Relaxed structures: GaAl3N4

The amount of As in GaAl3N4 was varied, by putting it in place of one N atom (site 6 of 8) in cells of 48 and 16 atoms. In each cell the atoms and the lattice relaxed.

GaAl3N4 (R3m), relaxed in r2SCAN (VASP):
{"group": "R3m", "cell": {"a": 3.112, "c": 61.013}, "sites": [["Al", "3a", 0, 0, 0.0009], ["Al", "3a", 0, 0, 0.1246], ["Al", "3a", 0, 0, 0.2499], ["Al", "3a", 0, 0, 0.3754], ["Al", "3a", 0, 0, 0.499], ["Al", "3a", 0, 0, 0.75], ["Ga", "3a", 0, 0, 0.6255], ["Ga", "3a", 0, 0, 0.8746], ["N", "3a", 0, 0, 0.0319], ["N", "3a", 0, 0, 0.1556], ["N", "3a", 0, 0, 0.2808], ["N", "3a", 0, 0, 0.4065], ["N", "3a", 0, 0, 0.5299], ["N", "3a", 0, 0, 0.6576], ["N", "3a", 0, 0, 0.781], ["N", "3a", 0, 0, 0.9068]]}

GaAl3N4 (R3m), relaxed in PBEsol (Quantum ESPRESSO):
{"group": "R3m", "cell": {"a": 3.118, "c": 61.104}, "sites": [["Al", "3a", 0, 0, 0.0008], ["Al", "3a", 0, 0, 0.1246], ["Al", "3a", 0, 0, 0.2499], ["Al", "3a", 0, 0, 0.3754], ["Al", "3a", 0, 0, 0.4991], ["Al", "3a", 0, 0, 0.75], ["Ga", "3a", 0, 0, 0.6255], ["Ga", "3a", 0, 0, 0.8747], ["N", "3a", 0, 0, 0.0318], ["N", "3a", 0, 0, 0.1557], ["N", "3a", 0, 0, 0.2808], ["N", "3a", 0, 0, 0.4065], ["N", "3a", 0, 0, 0.53], ["N", "3a", 0, 0, 0.6575], ["N", "3a", 0, 0, 0.7811], ["N", "3a", 0, 0, 0.9067]]}

GaAl3N4 (R3m), relaxed in N12 (VASP):
{"group": "R3m", "cell": {"a": 3.085, "c": 60.465}, "sites": [["Al", "3a", 0, 0, 0.0009], ["Al", "3a", 0, 0, 0.1245], ["Al", "3a", 0, 0, 0.2501], ["Al", "3a", 0, 0, 0.3754], ["Al", "3a", 0, 0, 0.499], ["Al", "3a", 0, 0, 0.75], ["Ga", "3a", 0, 0, 0.6254], ["Ga", "3a", 0, 0, 0.8747], ["N", "3a", 0, 0, 0.0319], ["N", "3a", 0, 0, 0.1556], ["N", "3a", 0, 0, 0.2808], ["N", "3a", 0, 0, 0.4064], ["N", "3a", 0, 0, 0.5299], ["N", "3a", 0, 0, 0.6576], ["N", "3a", 0, 0, 0.781], ["N", "3a", 0, 0, 0.9069]]}

As substituting for N (site 6 of 8) in GaAl3N4 (R3m), 4.17% As, relaxed in r2SCAN (VASP):
48
Lattice="-0.0005 -5.4561 0.0001 -4.7249 -2.7285 -0.0001 1.5739 -0.9087 -20.5729" pbc="T T T"
Al -1.576 -6.361 -20.567
Al -3.146 -3.64 -20.568
Al -0.005 -3.64 -20.567
N -3.151 -7.275 -19.976
N -1.576 -4.547 -19.966
N 0 -1.818 -19.976
Ga -3.151 -7.276 -18.012
Ga -1.576 -4.547 -18.008
Ga 0 -1.818 -18.012
N -3.151 -5.458 -17.328
N -0.001 -5.456 -17.328
N -1.574 -2.727 -17.328
Al -3.151 -5.459 -15.445
Al -0.003 -5.455 -15.445
Al -1.574 -2.726 -15.445
N -3.151 -3.637 -14.868
N -1.576 -6.365 -14.85
N -0.001 -3.637 -14.85
Ga -1.578 -6.364 -12.883
Ga -3.152 -3.637 -12.914
Ga -0.003 -3.636 -12.883
N -3.152 -7.287 -12.213
N -1.588 -4.539 -12.212
N 0.009 -1.811 -12.213
Al -3.152 -7.301 -10.331
Al -1.599 -4.533 -10.331
Al 0.021 -1.805 -10.331
N -3.151 -5.512 -9.723
N -0.05 -5.428 -9.723
N -1.528 -2.7 -9.723
Al -3.151 -5.766 -7.822
Al -0.269 -5.301 -7.821
Al -1.307 -2.573 -7.822
N -1.576 -6.365 -7.051
As -3.15 -3.638 -7.084
N -0.001 -3.637 -7.051
Al -1.575 -6.366 -5.101
Al 0 -3.638 -5.101
Al -3.15 -3.638 -4.814
N -3.15 -7.233 -4.394
N -1.538 -4.568 -4.394
N -0.037 -1.84 -4.394
Al -3.15 -7.248 -2.502
Al -1.551 -4.561 -2.502
Al -0.023 -1.833 -2.502
N 0.012 -5.464 -1.889
N -3.15 -5.442 -1.889
N -1.587 -2.736 -1.889

As substituting for N (site 6 of 8) in GaAl3N4 (R3m), 4.17% As, relaxed in PBEsol (Quantum ESPRESSO):
48
Lattice="0 -5.464 0 -4.7319 -2.732 0 1.5774 -0.9107 -20.6" pbc="T T T"
Al -1.577 -6.37 -20.587
Al -3.15 -3.645 -20.588
Al -0.004 -3.645 -20.587
N -3.155 -7.286 -19.993
N -1.577 -4.553 -19.982
N 0 -1.821 -19.993
Ga -3.155 -7.286 -18.033
Ga -1.578 -4.553 -18.027
Ga 0.001 -1.821 -18.033
N -3.156 -5.466 -17.355
N 0 -5.464 -17.355
N -1.576 -2.73 -17.355
Al -3.155 -5.467 -15.466
Al -0.002 -5.463 -15.466
Al -1.575 -2.73 -15.466
N -1.577 -6.374 -14.867
N -3.154 -3.643 -14.886
N 0 -3.643 -14.867
Ga -1.577 -6.375 -12.904
Ga -3.155 -3.643 -12.936
Ga 0 -3.643 -12.904
N -3.155 -7.299 -12.239
N -1.589 -4.547 -12.238
N 0.012 -1.815 -12.239
Al -3.155 -7.314 -10.35
Al 0.025 -1.807 -10.35
Al -1.602 -4.539 -10.35
N -3.155 -5.521 -9.742
N -0.049 -5.435 -9.742
N -1.528 -2.703 -9.742
Al -3.155 -5.787 -7.837
Al -0.279 -5.303 -7.837
Al -1.298 -2.571 -7.837
N -1.577 -6.375 -7.053
As -3.155 -3.643 -7.103
N 0 -3.643 -7.053
Al -1.577 -6.375 -5.105
Al 0 -3.643 -5.105
Al -3.155 -3.643 -4.817
N -3.155 -7.241 -4.398
N -1.539 -4.575 -4.398
N -0.038 -1.843 -4.398
Al -3.155 -7.258 -2.501
Al -1.554 -4.567 -2.501
Al -0.024 -1.835 -2.501
N 0.013 -5.472 -1.887
N -3.155 -5.449 -1.886
N -1.591 -2.74 -1.886

As substituting for N (site 6 of 8) in GaAl3N4 (R3m), 4.17% As, relaxed in N12 (VASP):
48
Lattice="0.0002 -5.4058 -0.0001 -4.6816 -2.7028 0.0001 1.5611 -0.9013 -20.3882" pbc="T T T"
N -3.118 -7.21 -19.805
N -1.558 -4.506 -19.797
N 0.003 -1.803 -19.805
Ga -3.119 -7.209 -17.85
Ga 0.002 -1.803 -17.85
Ga -1.559 -4.505 -17.849
N -3.12 -5.408 -17.174
N 0.001 -5.406 -17.174
N -1.558 -2.703 -17.174
Al -3.12 -5.409 -15.307
Al -0.001 -5.405 -15.307
Al -1.557 -2.702 -15.307
N -1.56 -6.307 -14.709
N -3.121 -3.604 -14.73
N 0 -3.604 -14.709
Ga -1.562 -6.306 -12.752
Ga -3.123 -3.603 -12.785
Ga -0.001 -3.603 -12.752
N -3.122 -7.221 -12.088
N -1.574 -4.497 -12.088
N 0.011 -1.794 -12.088
Al -3.122 -7.238 -10.224
Al -1.589 -4.488 -10.224
Al 0.026 -1.785 -10.224
N -3.122 -5.465 -9.632
N -0.053 -5.375 -9.632
N -1.51 -2.672 -9.632
Al -3.122 -5.738 -7.752
Al -0.289 -5.239 -7.753
Al -1.274 -2.536 -7.752
N -1.562 -6.306 -6.971
As -3.122 -3.603 -7.038
N -0.001 -3.603 -6.971
Al -1.56 -6.307 -5.054
Al 0 -3.604 -5.054
Al -3.121 -3.604 -4.768
N -3.121 -7.164 -4.362
N -1.523 -4.527 -4.362
N -0.038 -1.824 -4.362
Al -3.119 -7.183 -2.49
Al -1.537 -4.518 -2.49
Al -0.02 -1.815 -2.49
N -3.119 -5.393 -1.886
N 0.014 -5.414 -1.886
N -1.571 -2.711 -1.886
Al -3.119 -5.403 -0.01
Al -4.675 -2.706 -0.011
Al -1.562 -2.706 -0.01

As substituting for N (site 6 of 8) in GaAl3N4 (R3m), 12.5% As, relaxed in r2SCAN (VASP):
16
Lattice="-3.136 0 0 1.568 -2.7158 0 1.568 0.9053 22.0375" pbc="T T T"
Al 0 0 0.245
N -1.568 -0.905 0.833
Ga -1.568 -0.905 2.802
N 0 -1.811 3.482
Al 0 -1.811 5.372
N 0 0 5.958
Ga 0 0 7.929
N -1.568 -0.905 8.61
Al -1.568 -0.905 10.498
N 0 -1.811 11.071
Al 0 -1.811 12.965
As 0 0 14.72
Al 0 0 17.261
N 1.568 -0.905 17.868
Al 1.568 -0.905 19.776
N 0 -1.811 20.382

As substituting for N (site 6 of 8) in GaAl3N4 (R3m), 12.5% As, relaxed in PBEsol (Quantum ESPRESSO):
16
Lattice="-3.1379 0 0 1.5689 -2.7175 0 1.5689 0.9058 22.1003" pbc="T T T"
Al 0 0 0.255
N -1.569 -0.906 0.851
Ga -1.569 -0.906 2.815
N 0 -1.812 3.492
Al 0 -1.812 5.386
N 0 0 5.977
Ga 0 0 7.941
N -1.569 -0.906 8.62
Al -1.569 -0.906 10.512
N 0 -1.812 11.094
Al 0 -1.812 12.993
As 0 0 14.761
Al 0 0 17.316
N 1.569 -0.906 17.926
Al 1.569 -0.906 19.84
N 0 -1.812 20.45

As substituting for N (site 6 of 8) in GaAl3N4 (R3m), 12.5% As, relaxed in N12 (VASP):
16
Lattice="-3.1025 0 0 1.5513 -2.6869 0 1.5513 0.8956 21.8767" pbc="T T T"
Al 0 0 0.225
N -1.551 -0.896 0.813
Ga -1.551 -0.896 2.765
N 0 -1.791 3.451
Al 0 -1.791 5.327
N 0 0 5.916
Ga 0 0 7.874
N -1.551 -0.896 8.558
Al -1.551 -0.896 10.43
N 0 -1.791 11.002
Al 0 -1.791 12.881
As 0 0 14.621
Al 0 0 17.147
N 1.551 -0.896 17.742
Al 1.551 -0.896 19.628
N 0 -1.791 20.225
